Tetragonal YPd3P from first principles

YPd3P was built from YRh3P (I4mm) by replacing Rh by Pd.

We optimised the atoms and lattice with plane-wave PBEsol in our DFT code, keeping the symmetry. For comparison we relaxed it with the hybrid HSE06 (our DFT code).

Computing times, on virtual CPUs of a shared AMD EPYC server
Method | k-points | One run
PBEsol (our DFT code) | 9×9×9 | 36 s on 1 CPU
mBEEF (VASP) | 9×9×9 | not given
r2SCAN (our DFT code) | 9×9×9 | 35 s on 1 CPU
HSEsol+SOC (our DFT code) | 7×7×7 | 2.2 min on 12 CPUs
HSE06 (our DFT code) | 7×7×7 | 47 s on 4 CPUs
One run is the wall time to compute the 5-atom cell from scratch, at fixed geometry with those k-points, plus any analysis of its bands, orbitals and charges, which differs between methods.

The formation energy's elemental references include orthorhombic P. The plasma energy is the unscreened one, from the bands' slopes on the Fermi surface, which was sampled on a fine grid of its own, and not on the k-mesh. It is not the plasmon's energy, which is shifted by transitions between bands. Among metals that have been measured, Drude fits to optical data mostly come within 10% of such values for simple and noble metals. They are up to about 40% lower for transition metals and their compounds, and lower still for strongly correlated ones. The mean over directions is a root mean square. The resistivity is only the part that phonons cause in a perfect, ordered crystal, by the Boltzmann equation with harmonic phonons and no thermal expansion. In tests, half of 74 compounds measured 1.1 to 2 times r2SCAN's value, or 1.2 to 2.1 times PBEsol's, in part from their defects. A quarter measured more, carbides often several times as much, and a few about a third less than was computed. The mean over directions is the inverse of the mean conductivity, and is near a polycrystal's value. HSE06 tends to make a metal's bands too wide and its moments too large, so a GGA is often nearer to measurement.

Method | Formation energy (eV/atom) | Volume per atom (Å³) | Resistivity from phonons at 300 K (mean over directions), in μΩ cm | Drude plasma energy (mean over directions), in eV
PBEsol | −0.917 | 16.84 | 31.1 | 4.00
HSE06 | −1.033 | 17.25 | n/a | n/a

It has no band gap in PBEsol. It has none in HSEsol+SOC or HSE06 either.

At 0 K, PBEsol finds no imaginary vibration in a supercell of 320 atoms.

The crystal is tetragonal (I4mm). Its primitive cell in JSON:
{"lattice_angstrom": [[0.0, -3.9568, 0.0], [-3.9568, 0.0, 0.0], [1.9784, -1.9784, -5.3779]], "species": ["P", "Y", "Pd", "Pd", "Pd"], "fractional": [[0.6274, 0.3726, 0.7452], [0.0077, 0.9923, 0.9846], [0.4181, 0.5819, 0.1638], [0.7444, 0.7556, 0.5112], [0.2444, 0.2556, 0.5112]]}